Relaxed structures: Rb2KInF6

Biaxial strain was applied to Rb2KInF6 in the (001) plane. Positive strain is tensile. The atoms and the rest of the lattice relaxed, so that the only stress is the imposed one.

Rb2KInF6 (Fm-3m), +1.2% biaxial strain in the (001) plane, relaxed in r2SCAN (VASP):
{"group": "I4/mmm", "cell": {"a": 6.531, "c": 9.092}, "sites": [["F", "4e", 0, 0, 0.2278], ["F", "8h", 0.226, 0.226, 0], ["In", "2a", 0, 0, 0], ["K", "2b", 0, 0, 0.5], ["Rb", "4d", 0, 0.5, 0.25]]}

Rb2KInF6 (Fm-3m), +1.2% biaxial strain in the (001) plane, relaxed in PBEsol (GPAW):
{"group": "I4/mmm", "cell": {"a": 6.519, "c": 9.074}, "sites": [["F", "4e", 0, 0, 0.228], ["F", "8h", 0.2262, 0.2262, 0], ["In", "2a", 0, 0, 0], ["K", "2b", 0, 0, 0.5], ["Rb", "4d", 0, 0.5, 0.25]]}

Rb2KInF6 (Fm-3m), +2.4% biaxial strain in the (001) plane, relaxed in r2SCAN (VASP):
{"group": "I4/mmm", "cell": {"a": 6.608, "c": 9.063}, "sites": [["F", "4e", 0, 0, 0.228], ["F", "8h", 0.2244, 0.2244, 0], ["In", "2a", 0, 0, 0], ["K", "2b", 0, 0, 0.5], ["Rb", "4d", 0, 0.5, 0.25]]}

Rb2KInF6 (Fm-3m), +2.4% biaxial strain in the (001) plane, relaxed in PBEsol (GPAW):
{"group": "I4/mmm", "cell": {"a": 6.596, "c": 9.042}, "sites": [["F", "4e", 0, 0, 0.2283], ["F", "8h", 0.2246, 0.2246, 0], ["In", "2a", 0, 0, 0], ["K", "2b", 0, 0, 0.5], ["Rb", "4d", 0, 0.5, 0.25]]}

Rb2KInF6 (Fm-3m), +3.6% biaxial strain in the (001) plane, relaxed in r2SCAN (VASP):
{"group": "I4/mmm", "cell": {"a": 6.685, "c": 9.035}, "sites": [["F", "4e", 0, 0, 0.2282], ["F", "8h", 0.2227, 0.2227, 0], ["In", "2a", 0, 0, 0], ["K", "2b", 0, 0, 0.5], ["Rb", "4d", 0, 0.5, 0.25]]}

Rb2KInF6 (Fm-3m), +3.6% biaxial strain in the (001) plane, relaxed in PBEsol (GPAW):
{"group": "I4/mmm", "cell": {"a": 6.673, "c": 9.014}, "sites": [["F", "4e", 0, 0, 0.2287], ["F", "8h", 0.2228, 0.2228, 0], ["In", "2a", 0, 0, 0], ["K", "2b", 0, 0, 0.5], ["Rb", "4d", 0, 0.5, 0.25]]}

Rb2KInF6 (Fm-3m), +3.6% biaxial strain in the (001) plane, other dimensions held, relaxed in r2SCAN (VASP):
{"group": "I4/mmm", "cell": {"a": 6.685, "c": 9.126}, "sites": [["F", "4e", 0, 0, 0.2271], ["F", "8h", 0.2226, 0.2226, 0], ["In", "2a", 0, 0, 0], ["K", "2b", 0, 0, 0.5], ["Rb", "4d", 0, 0.5, 0.25]]}

Rb2KInF6 (Fm-3m), +3.6% biaxial strain in the (001) plane, other dimensions held, relaxed in PBEsol (GPAW):
{"group": "I4/mmm", "cell": {"a": 6.673, "c": 9.109}, "sites": [["F", "4e", 0, 0, 0.2274], ["F", "8h", 0.2227, 0.2227, 0], ["In", "2a", 0, 0, 0], ["K", "2b", 0, 0, 0.5], ["Rb", "4d", 0, 0.5, 0.25]]}
